Relaxed structures: Sn3SiO8

In Sn3SiO8, every Sn atom was replaced by Ti, Ge or Hf. Each began in the structure of Sn3SiO8, and the atoms and the lattice relaxed within its symmetry.

Hf3SiO8 (Cmmm), relaxed in PBEsol (VASP):
{"group": "Cmmm", "cell": {"a": 6.576, "b": 6.591, "c": 6.169}, "sites": [["Hf", "2a", 0, 0, 0], ["Hf", "4l", 0, 0.5, 0.2599], ["O", "4i", 0, 0.307, 0], ["O", "4j", 0, 0.281, 0.5], ["O", "8o", 0.1846, 0, 0.279], ["Si", "2d", 0, 0, 0.5]]}
